Relaxed structures: In4Ga3P3As4

A uniaxial stress strained In4Ga3P3As4 along [0001]. Positive strain is tensile. Indices refer to the conventional cell of the ordered crystal (R3m). The atoms and the rest of the lattice relaxed, so that the only stress is the imposed one.

In4Ga3P3As4 (R3m), relaxed in r2SCAN:
{"group": "R3m", "cell": {"a": 4.123, "c": 70.955}, "sites": [["As", "3a", 0, 0, 0.1435], ["As", "3a", 0, 0, 0.2855], ["As", "3a", 0, 0, 0.5735], ["As", "3a", 0, 0, 0.8555], ["Ga", "3a", 0, 0, 0.2511], ["Ga", "3a", 0, 0, 0.6788], ["Ga", "3a", 0, 0, 0.8211], ["In", "3a", 0, 0, 0.1062], ["In", "3a", 0, 0, 0.3911], ["In", "3a", 0, 0, 0.5363], ["In", "3a", 0, 0, 0.9662], ["P", "3a", 0, 0, 0.0022], ["P", "3a", 0, 0, 0.427], ["P", "3a", 0, 0, 0.712]]}

In4Ga3P3As4 (R3m), relaxed in PBE0:
{"group": "R3m", "cell": {"a": 4.12, "c": 70.95}, "sites": [["As", "3a", 0, 0, 0.1434], ["As", "3a", 0, 0, 0.2856], ["As", "3a", 0, 0, 0.5734], ["As", "3a", 0, 0, 0.8556], ["Ga", "3a", 0, 0, 0.2511], ["Ga", "3a", 0, 0, 0.6788], ["Ga", "3a", 0, 0, 0.821], ["In", "3a", 0, 0, 0.1061], ["In", "3a", 0, 0, 0.3911], ["In", "3a", 0, 0, 0.5362], ["In", "3a", 0, 0, 0.9663], ["P", "3a", 0, 0, 0.0022], ["P", "3a", 0, 0, 0.427], ["P", "3a", 0, 0, 0.7121]]}

In4Ga3P3As4 (R3m), -3% uniaxial strain along [0001], relaxed in r2SCAN:
{"group": "R3m", "cell": {"a": 4.152, "c": 68.828}, "sites": [["As", "3a", 0, 0, 0.1442], ["As", "3a", 0, 0, 0.4263], ["As", "3a", 0, 0, 0.7142], ["As", "3a", 0, 0, 0.8562], ["Ga", "3a", 0, 0, 0.1792], ["Ga", "3a", 0, 0, 0.3215], ["Ga", "3a", 0, 0, 0.7492], ["In", "3a", 0, 0, 0.0341], ["In", "3a", 0, 0, 0.4641], ["In", "3a", 0, 0, 0.6092], ["In", "3a", 0, 0, 0.8941], ["P", "3a", 0, 0, 0.2876], ["P", "3a", 0, 0, 0.5726], ["P", "3a", 0, 0, 0.9975]]}

In4Ga3P3As4 (R3m), -3% uniaxial strain along [0001], relaxed in PBEsol:
{"group": "R3m", "cell": {"a": 4.14, "c": 68.579}, "sites": [["As", "3a", 0, 0, 0.1442], ["As", "3a", 0, 0, 0.4262], ["As", "3a", 0, 0, 0.7141], ["As", "3a", 0, 0, 0.8563], ["Ga", "3a", 0, 0, 0.1793], ["Ga", "3a", 0, 0, 0.3216], ["Ga", "3a", 0, 0, 0.7493], ["In", "3a", 0, 0, 0.034], ["In", "3a", 0, 0, 0.464], ["In", "3a", 0, 0, 0.6092], ["In", "3a", 0, 0, 0.8942], ["P", "3a", 0, 0, 0.2876], ["P", "3a", 0, 0, 0.5727], ["P", "3a", 0, 0, 0.9973]]}

In4Ga3P3As4 (R3m), -3% uniaxial strain along [0001], relaxed in PBE0:
{"group": "R3m", "cell": {"a": 4.148, "c": 68.821}, "sites": [["As", "3a", 0, 0, 0.1442], ["As", "3a", 0, 0, 0.4263], ["As", "3a", 0, 0, 0.7141], ["As", "3a", 0, 0, 0.8564], ["Ga", "3a", 0, 0, 0.1793], ["Ga", "3a", 0, 0, 0.3214], ["Ga", "3a", 0, 0, 0.7492], ["In", "3a", 0, 0, 0.034], ["In", "3a", 0, 0, 0.4641], ["In", "3a", 0, 0, 0.6092], ["In", "3a", 0, 0, 0.8942], ["P", "3a", 0, 0, 0.2875], ["P", "3a", 0, 0, 0.5727], ["P", "3a", 0, 0, 0.9975]]}

In4Ga3P3As4 (R3m), -3% uniaxial strain along [0001], relaxed in HSE06:
{"group": "R3m", "cell": {"a": 4.153, "c": 68.878}, "sites": [["As", "3a", 0, 0, 0.1442], ["As", "3a", 0, 0, 0.4263], ["As", "3a", 0, 0, 0.7141], ["As", "3a", 0, 0, 0.8564], ["Ga", "3a", 0, 0, 0.1793], ["Ga", "3a", 0, 0, 0.3214], ["Ga", "3a", 0, 0, 0.7492], ["In", "3a", 0, 0, 0.0341], ["In", "3a", 0, 0, 0.4641], ["In", "3a", 0, 0, 0.6092], ["In", "3a", 0, 0, 0.8942], ["P", "3a", 0, 0, 0.2875], ["P", "3a", 0, 0, 0.5726], ["P", "3a", 0, 0, 0.9975]]}

In4Ga3P3As4 (R3m), -1.5% uniaxial strain along [0001], relaxed in r2SCAN:
{"group": "R3m", "cell": {"a": 4.137, "c": 69.892}, "sites": [["As", "3a", 0, 0, 0.1436], ["As", "3a", 0, 0, 0.2856], ["As", "3a", 0, 0, 0.5736], ["As", "3a", 0, 0, 0.8557], ["Ga", "3a", 0, 0, 0.2509], ["Ga", "3a", 0, 0, 0.6787], ["Ga", "3a", 0, 0, 0.8209], ["In", "3a", 0, 0, 0.1061], ["In", "3a", 0, 0, 0.391], ["In", "3a", 0, 0, 0.5361], ["In", "3a", 0, 0, 0.9661], ["P", "3a", 0, 0, 0.0024], ["P", "3a", 0, 0, 0.4272], ["P", "3a", 0, 0, 0.7122]]}

In4Ga3P3As4 (R3m), -1.5% uniaxial strain along [0001], relaxed in PBEsol:
{"group": "R3m", "cell": {"a": 4.124, "c": 69.64}, "sites": [["As", "3a", 0, 0, 0.1435], ["As", "3a", 0, 0, 0.2857], ["As", "3a", 0, 0, 0.5736], ["As", "3a", 0, 0, 0.8556], ["Ga", "3a", 0, 0, 0.2509], ["Ga", "3a", 0, 0, 0.6786], ["Ga", "3a", 0, 0, 0.8208], ["In", "3a", 0, 0, 0.106], ["In", "3a", 0, 0, 0.3909], ["In", "3a", 0, 0, 0.5361], ["In", "3a", 0, 0, 0.9662], ["P", "3a", 0, 0, 0.0025], ["P", "3a", 0, 0, 0.4272], ["P", "3a", 0, 0, 0.7122]]}

In4Ga3P3As4 (R3m), -1.5% uniaxial strain along [0001], relaxed in PBE0:
{"group": "R3m", "cell": {"a": 4.134, "c": 69.886}, "sites": [["As", "3a", 0, 0, 0.1435], ["As", "3a", 0, 0, 0.2857], ["As", "3a", 0, 0, 0.5735], ["As", "3a", 0, 0, 0.8557], ["Ga", "3a", 0, 0, 0.2509], ["Ga", "3a", 0, 0, 0.6787], ["Ga", "3a", 0, 0, 0.8209], ["In", "3a", 0, 0, 0.106], ["In", "3a", 0, 0, 0.391], ["In", "3a", 0, 0, 0.5361], ["In", "3a", 0, 0, 0.9661], ["P", "3a", 0, 0, 0.0024], ["P", "3a", 0, 0, 0.4272], ["P", "3a", 0, 0, 0.7123]]}

In4Ga3P3As4 (R3m), -1.5% uniaxial strain along [0001], relaxed in HSE06:
{"group": "R3m", "cell": {"a": 4.139, "c": 69.943}, "sites": [["As", "3a", 0, 0, 0.1435], ["As", "3a", 0, 0, 0.2857], ["As", "3a", 0, 0, 0.5735], ["As", "3a", 0, 0, 0.8557], ["Ga", "3a", 0, 0, 0.2509], ["Ga", "3a", 0, 0, 0.6787], ["Ga", "3a", 0, 0, 0.8209], ["In", "3a", 0, 0, 0.106], ["In", "3a", 0, 0, 0.391], ["In", "3a", 0, 0, 0.5361], ["In", "3a", 0, 0, 0.9661], ["P", "3a", 0, 0, 0.0024], ["P", "3a", 0, 0, 0.4272], ["P", "3a", 0, 0, 0.7123]]}

In4Ga3P3As4 (R3m), +1.5% uniaxial strain along [0001], relaxed in r2SCAN:
{"group": "R3m", "cell": {"a": 4.11, "c": 72.021}, "sites": [["As", "3a", 0, 0, 0.1434], ["As", "3a", 0, 0, 0.2854], ["As", "3a", 0, 0, 0.5734], ["As", "3a", 0, 0, 0.8554], ["Ga", "3a", 0, 0, 0.2512], ["Ga", "3a", 0, 0, 0.6789], ["Ga", "3a", 0, 0, 0.8212], ["In", "3a", 0, 0, 0.1063], ["In", "3a", 0, 0, 0.3912], ["In", "3a", 0, 0, 0.5364], ["In", "3a", 0, 0, 0.9663], ["P", "3a", 0, 0, 0.0021], ["P", "3a", 0, 0, 0.4269], ["P", "3a", 0, 0, 0.7119]]}

In4Ga3P3As4 (R3m), +1.5% uniaxial strain along [0001], relaxed in PBEsol:
{"group": "R3m", "cell": {"a": 4.096, "c": 71.761}, "sites": [["As", "3a", 0, 0, 0.1446], ["As", "3a", 0, 0, 0.4266], ["As", "3a", 0, 0, 0.7145], ["As", "3a", 0, 0, 0.8567], ["Ga", "3a", 0, 0, 0.1789], ["Ga", "3a", 0, 0, 0.3211], ["Ga", "3a", 0, 0, 0.7488], ["In", "3a", 0, 0, 0.0335], ["In", "3a", 0, 0, 0.4636], ["In", "3a", 0, 0, 0.6088], ["In", "3a", 0, 0, 0.8938], ["P", "3a", 0, 0, 0.2881], ["P", "3a", 0, 0, 0.5731], ["P", "3a", 0, 0, 0.9978]]}

In4Ga3P3As4 (R3m), +1.5% uniaxial strain along [0001], relaxed in PBE0:
{"group": "R3m", "cell": {"a": 4.107, "c": 72.014}, "sites": [["As", "3a", 0, 0, 0.1433], ["As", "3a", 0, 0, 0.2855], ["As", "3a", 0, 0, 0.5733], ["As", "3a", 0, 0, 0.8554], ["Ga", "3a", 0, 0, 0.2512], ["Ga", "3a", 0, 0, 0.6789], ["Ga", "3a", 0, 0, 0.8212], ["In", "3a", 0, 0, 0.1062], ["In", "3a", 0, 0, 0.3912], ["In", "3a", 0, 0, 0.5364], ["In", "3a", 0, 0, 0.9664], ["P", "3a", 0, 0, 0.0021], ["P", "3a", 0, 0, 0.4269], ["P", "3a", 0, 0, 0.712]]}

In4Ga3P3As4 (R3m), +1.5% uniaxial strain along [0001], relaxed in HSE06:
{"group": "R3m", "cell": {"a": 4.112, "c": 72.073}, "sites": [["As", "3a", 0, 0, 0.1445], ["As", "3a", 0, 0, 0.4267], ["As", "3a", 0, 0, 0.7145], ["As", "3a", 0, 0, 0.8567], ["Ga", "3a", 0, 0, 0.1788], ["Ga", "3a", 0, 0, 0.3211], ["Ga", "3a", 0, 0, 0.7488], ["In", "3a", 0, 0, 0.0336], ["In", "3a", 0, 0, 0.4636], ["In", "3a", 0, 0, 0.6088], ["In", "3a", 0, 0, 0.8938], ["P", "3a", 0, 0, 0.288], ["P", "3a", 0, 0, 0.5731], ["P", "3a", 0, 0, 0.9979]]}

In4Ga3P3As4 (R3m), +3% uniaxial strain along [0001], relaxed in r2SCAN:
{"group": "R3m", "cell": {"a": 4.098, "c": 73.085}, "sites": [["As", "3a", 0, 0, 0.1447], ["As", "3a", 0, 0, 0.4267], ["As", "3a", 0, 0, 0.7147], ["As", "3a", 0, 0, 0.8567], ["Ga", "3a", 0, 0, 0.1787], ["Ga", "3a", 0, 0, 0.321], ["Ga", "3a", 0, 0, 0.7487], ["In", "3a", 0, 0, 0.0336], ["In", "3a", 0, 0, 0.4635], ["In", "3a", 0, 0, 0.6087], ["In", "3a", 0, 0, 0.8936], ["P", "3a", 0, 0, 0.2882], ["P", "3a", 0, 0, 0.5732], ["P", "3a", 0, 0, 0.998]]}

In4Ga3P3As4 (R3m), +3% uniaxial strain along [0001], relaxed in PBEsol:
{"group": "R3m", "cell": {"a": 4.084, "c": 72.821}, "sites": [["As", "3a", 0, 0, 0.1432], ["As", "3a", 0, 0, 0.2854], ["As", "3a", 0, 0, 0.5733], ["As", "3a", 0, 0, 0.8553], ["Ga", "3a", 0, 0, 0.2513], ["Ga", "3a", 0, 0, 0.679], ["Ga", "3a", 0, 0, 0.8212], ["In", "3a", 0, 0, 0.1063], ["In", "3a", 0, 0, 0.3913], ["In", "3a", 0, 0, 0.5365], ["In", "3a", 0, 0, 0.9666], ["P", "3a", 0, 0, 0.0021], ["P", "3a", 0, 0, 0.4267], ["P", "3a", 0, 0, 0.7118]]}

In4Ga3P3As4 (R3m), +3% uniaxial strain along [0001], relaxed in PBE0:
{"group": "R3m", "cell": {"a": 4.096, "c": 73.078}, "sites": [["As", "3a", 0, 0, 0.1432], ["As", "3a", 0, 0, 0.2854], ["As", "3a", 0, 0, 0.5732], ["As", "3a", 0, 0, 0.8554], ["Ga", "3a", 0, 0, 0.2513], ["Ga", "3a", 0, 0, 0.679], ["Ga", "3a", 0, 0, 0.8213], ["In", "3a", 0, 0, 0.1063], ["In", "3a", 0, 0, 0.3913], ["In", "3a", 0, 0, 0.5365], ["In", "3a", 0, 0, 0.9665], ["P", "3a", 0, 0, 0.002], ["P", "3a", 0, 0, 0.4268], ["P", "3a", 0, 0, 0.7119]]}

In4Ga3P3As4 (R3m), +3% uniaxial strain along [0001], relaxed in HSE06:
{"group": "R3m", "cell": {"a": 4.101, "c": 73.138}, "sites": [["As", "3a", 0, 0, 0.1432], ["As", "3a", 0, 0, 0.2854], ["As", "3a", 0, 0, 0.5732], ["As", "3a", 0, 0, 0.8554], ["Ga", "3a", 0, 0, 0.2513], ["Ga", "3a", 0, 0, 0.679], ["Ga", "3a", 0, 0, 0.8212], ["In", "3a", 0, 0, 0.1063], ["In", "3a", 0, 0, 0.3913], ["In", "3a", 0, 0, 0.5365], ["In", "3a", 0, 0, 0.9665], ["P", "3a", 0, 0, 0.002], ["P", "3a", 0, 0, 0.4268], ["P", "3a", 0, 0, 0.7119]]}

In4Ga3P3As4 (R3m), +3% uniaxial strain along [0001], other dimensions held, relaxed in r2SCAN:
{"group": "R3m", "cell": {"a": 4.123, "c": 73.085}, "sites": [["As", "3a", 0, 0, 0.1433], ["As", "3a", 0, 0, 0.2854], ["As", "3a", 0, 0, 0.5733], ["As", "3a", 0, 0, 0.8554], ["Ga", "3a", 0, 0, 0.2513], ["Ga", "3a", 0, 0, 0.679], ["Ga", "3a", 0, 0, 0.8213], ["In", "3a", 0, 0, 0.1064], ["In", "3a", 0, 0, 0.3913], ["In", "3a", 0, 0, 0.5364], ["In", "3a", 0, 0, 0.9664], ["P", "3a", 0, 0, 0.0021], ["P", "3a", 0, 0, 0.4268], ["P", "3a", 0, 0, 0.7118]]}

In4Ga3P3As4 (R3m), +3% uniaxial strain along [0001], other dimensions held, relaxed in PBEsol:
{"group": "R3m", "cell": {"a": 4.11, "c": 72.821}, "sites": [["As", "3a", 0, 0, 0.1432], ["As", "3a", 0, 0, 0.2854], ["As", "3a", 0, 0, 0.5733], ["As", "3a", 0, 0, 0.8553], ["Ga", "3a", 0, 0, 0.2513], ["Ga", "3a", 0, 0, 0.679], ["Ga", "3a", 0, 0, 0.8211], ["In", "3a", 0, 0, 0.1062], ["In", "3a", 0, 0, 0.3913], ["In", "3a", 0, 0, 0.5364], ["In", "3a", 0, 0, 0.9666], ["P", "3a", 0, 0, 0.0022], ["P", "3a", 0, 0, 0.4268], ["P", "3a", 0, 0, 0.7119]]}

In4Ga3P3As4 (R3m), +3% uniaxial strain along [0001], other dimensions held, relaxed in PBE0:
{"group": "R3m", "cell": {"a": 4.12, "c": 73.078}, "sites": [["As", "3a", 0, 0, 0.1432], ["As", "3a", 0, 0, 0.2855], ["As", "3a", 0, 0, 0.5732], ["As", "3a", 0, 0, 0.8554], ["Ga", "3a", 0, 0, 0.2513], ["Ga", "3a", 0, 0, 0.679], ["Ga", "3a", 0, 0, 0.8212], ["In", "3a", 0, 0, 0.1063], ["In", "3a", 0, 0, 0.3913], ["In", "3a", 0, 0, 0.5364], ["In", "3a", 0, 0, 0.9664], ["P", "3a", 0, 0, 0.0021], ["P", "3a", 0, 0, 0.4268], ["P", "3a", 0, 0, 0.7119]]}

In4Ga3P3As4 (R3m), +3% uniaxial strain along [0001], other dimensions held, relaxed in HSE06:
{"group": "R3m", "cell": {"a": 4.125, "c": 73.138}, "sites": [["As", "3a", 0, 0, 0.1446], ["As", "3a", 0, 0, 0.4267], ["As", "3a", 0, 0, 0.7145], ["As", "3a", 0, 0, 0.8568], ["Ga", "3a", 0, 0, 0.1788], ["Ga", "3a", 0, 0, 0.321], ["Ga", "3a", 0, 0, 0.7487], ["In", "3a", 0, 0, 0.0336], ["In", "3a", 0, 0, 0.4636], ["In", "3a", 0, 0, 0.6087], ["In", "3a", 0, 0, 0.8937], ["P", "3a", 0, 0, 0.2881], ["P", "3a", 0, 0, 0.5732], ["P", "3a", 0, 0, 0.9979]]}
